Relaxed structures: Ga2SeS

A second layer was laid on a sheet of Ga2SeS, in different stackings. The atoms and the in-plane lattice relaxed, and the threefold axis kept the layers from sliding.

A sheet of Ga2SeS, two layers, turned 180°, S over Se, relaxed in PBE+D3(BJ) (VASP):
8
Lattice="1.8381 3.1838 0 -3.6763 0 0 0 0 26.2015" pbc="T T F"
S 0 0 6.517
Ga 0 2.123 7.57
Ga 0 2.123 10.018
Se 0 0 11.244
S 0 0 14.962
Ga -1.838 1.061 16.013
Ga -1.838 1.061 18.46
Se 0 0 19.687
